Relaxed structures: BaRh2F12

One point defect at a time was put into BaRh2F12: F vacancy (site 1 of 6); F vacancy (site 5 of 6); Rh vacancy. The perfect cell has 30 atoms. Its lattice was held, and the atoms relaxed.

A neutral F vacancy (site 1 of 6) in BaRh2F12 (P-1), 30-atom cell, spin-polarized, relaxed in r2SCAN+D3(BJ):
29
Lattice="-3.2425 5.5708 -0.681 6.2851 3.8116 0.3492 2.5081 -1.4368 -8.3297" pbc="T T T"
F 2.935 5.732 -8.251
F 1.411 1.093 -8.126
F 1.027 4.035 -7.877
F 5.788 3.188 -7.439
F 5.371 5.826 -6.893
Rh 1.829 5.389 -6.756
F 3.892 1.144 -6.724
F 3.103 4.072 -6.341
Rh 6.592 4.519 -6.29
F 1.587 -0.596 -6.175
F 2.721 6.695 -5.785
F 1.218 2.002 -5.707
F 0.753 4.958 -5.382
F 5.526 4.016 -4.922
F 5.221 6.652 -4.175
F 3.539 2.093 -3.958
F 3.154 4.95 -3.672
F 1.386 0.494 -3.431
F 1.241 3.122 -3.032
Rh 3.995 6.362 -2.854
F 0.342 5.936 -2.675
Rh 2.415 1.732 -2.567
F -1.631 4.058 -2.174
F 5.126 5.222 -1.909
F 3.361 3.013 -1.515
F 2.669 6.306 -1.432
F 1.299 1.493 -1.031
Ba 0.899 4.321 -0.547
Ba 5.695 3.408 0.107

A neutral F vacancy (site 1 of 6) in BaRh2F12 (P-1), 30-atom cell, spin-polarized, relaxed in rVV10:
29
Lattice="-3.2623 5.5403 -0.679 6.3098 3.7852 0.3686 2.5094 -1.4488 -8.4012" pbc="T T T"
F 2.956 5.678 -8.312
F 1.406 1.065 -8.219
F 0.996 3.963 -7.906
F 5.768 3.114 -7.474
F 5.329 5.766 -6.921
F 3.856 1.118 -6.767
Rh 1.814 5.347 -6.772
F 3.092 4.008 -6.328
Rh 6.6 4.462 -6.312
F 7.899 3.133 -5.845
F 2.711 6.673 -5.767
F 1.216 1.986 -5.725
F 0.708 4.931 -5.353
F 5.524 3.966 -4.89
F 5.239 6.671 -4.244
F 3.524 2.068 -4.07
F 3.197 4.874 -3.731
F 1.389 0.465 -3.493
F 1.225 3.135 -3.043
Rh 4.025 6.317 -2.891
F 0.381 5.9 -2.704
Rh 2.431 1.725 -2.598
F -1.642 4.07 -2.21
F 5.217 5.191 -1.949
F 3.414 3.029 -1.545
F 2.691 6.228 -1.444
F 1.312 1.48 -1.01
Ba 0.882 4.292 -0.518
Ba 5.713 3.381 0.127

A neutral F vacancy (site 5 of 6) in BaRh2F12 (P-1), 30-atom cell, spin-polarized, relaxed in r2SCAN+D3(BJ):
29
Lattice="-3.2425 5.5708 -0.681 6.2851 3.8116 0.3492 2.5081 -1.4368 -8.3297" pbc="T T T"
F 3.035 5.72 -8.329
F 1.316 0.819 -8.187
F 1.02 4.101 -7.96
F 5.464 5.924 -6.88
F 4.053 1.268 -6.83
Rh 1.892 5.423 -6.848
F 3.137 4.068 -6.412
Rh 6.572 4.57 -6.185
F 1.508 1.99 -5.915
F 2.813 6.696 -5.889
F 7.681 3.096 -5.84
F 0.76 5.026 -5.502
F 5.567 4.353 -4.68
F 4.934 6.878 -4.079
F 3.57 2.206 -3.932
F 3.005 5.062 -3.63
F 1.595 0.442 -3.509
F 1.175 3.052 -3.086
F 2.593 7.661 -3.115
Rh 3.898 6.37 -2.7
Rh 2.462 1.776 -2.582
F 0.385 6.022 -2.586
F 5.15 5.085 -2.113
F -1.578 3.948 -1.962
F 3.213 3.15 -1.438
F 2.846 5.976 -1.164
F 1.306 1.451 -1.109
Ba 0.684 4.187 -0.596
Ba 5.694 3.414 -0.025

A neutral F vacancy (site 5 of 6) in BaRh2F12 (P-1), 30-atom cell, spin-polarized, relaxed in rVV10:
29
Lattice="-3.2623 5.5403 -0.679 6.3098 3.7852 0.3686 2.5094 -1.4488 -8.4012" pbc="T T T"
F 3.028 5.688 -8.386
F 1.29 0.802 -8.24
F 0.984 4.022 -7.998
F 4 1.259 -6.876
Rh 1.86 5.379 -6.87
F 5.408 5.831 -6.872
F 3.126 4.005 -6.42
Rh 6.584 4.498 -6.18
F 1.49 1.986 -5.92
F 2.776 6.682 -5.885
F 7.735 3.018 -5.85
F 0.711 4.98 -5.486
F 5.561 4.217 -4.664
F 4.988 6.814 -4.16
F 3.603 2.179 -4.015
F 3.015 5.018 -3.698
F 1.595 0.411 -3.567
F 2.614 7.652 -3.158
F 1.18 3.071 -3.131
Rh 3.925 6.334 -2.728
Rh 2.475 1.761 -2.615
F 0.436 5.987 -2.613
F 5.21 5.057 -2.113
F -1.552 3.962 -1.997
F 3.254 3.151 -1.463
F 1.297 1.443 -1.098
F 2.837 5.945 -1.15
Ba 0.704 4.188 -0.602
Ba 5.729 3.37 -0.014

A neutral Rh vacancy in BaRh2F12 (P-1), 30-atom cell, spin-polarized, relaxed in r2SCAN+D3(BJ):
29
Lattice="-3.2425 5.5708 -0.681 6.2851 3.8116 0.3492 2.5081 -1.4368 -8.3297" pbc="T T T"
F 0.872 3.655 -8.257
F 2.966 5.864 -8.152
F 1.609 0.946 -8.095
F 5.807 3.32 -7.288
F 4.447 1.132 -7.12
F 5.666 5.886 -6.835
F 3.332 4.758 -6.563
Rh 6.762 4.547 -6.227
F 0.81 5.511 -5.868
F 7.837 3.116 -5.764
F 1.517 1.95 -5.685
F 0.669 4.474 -4.936
F 5.698 4.227 -4.777
F 4.911 6.69 -4.349
F 3.55 2.372 -3.869
F 2.905 5.165 -3.596
F 1.672 0.523 -3.505
F 2.768 7.803 -3.283
F 1.148 3.094 -3
Rh 3.945 6.424 -2.818
Rh 2.46 1.863 -2.522
F 0.476 6.198 -2.546
F -1.347 3.906 -2.277
F 5.151 5.115 -2.217
F 3.189 3.228 -1.407
F 2.923 6.245 -1.2
F 1.335 1.421 -1.111
Ba 0.766 4.564 -0.323
Ba 5.665 3.415 -0.019

A neutral Rh vacancy in BaRh2F12 (P-1), 30-atom cell, spin-polarized, relaxed in rVV10:
29
Lattice="-3.2623 5.5403 -0.679 6.3098 3.7852 0.3686 2.5094 -1.4488 -8.4012" pbc="T T T"
F 0.873 3.636 -8.303
F 1.601 0.914 -8.162
F 2.906 5.826 -8.193
F 5.791 3.246 -7.346
F 4.352 1.093 -7.106
F 5.648 5.876 -6.866
F 3.332 4.69 -6.619
Rh 6.752 4.489 -6.246
F 0.812 5.442 -6.03
F 7.838 3.021 -5.763
F 1.506 1.939 -5.709
F 0.685 4.507 -4.922
F 5.653 4.17 -4.781
F 4.97 6.684 -4.374
F 3.597 2.316 -3.942
F 2.957 5.094 -3.665
F 1.659 0.476 -3.534
F 2.753 7.778 -3.283
F 1.158 3.091 -3.043
Rh 3.984 6.396 -2.834
Rh 2.478 1.833 -2.548
F 0.504 6.145 -2.537
F -1.334 3.947 -2.27
F 5.209 5.072 -2.209
F 3.235 3.22 -1.426
F 2.937 6.191 -1.203
F 1.318 1.418 -1.097
Ba 0.781 4.486 -0.302
Ba 5.686 3.401 0.012
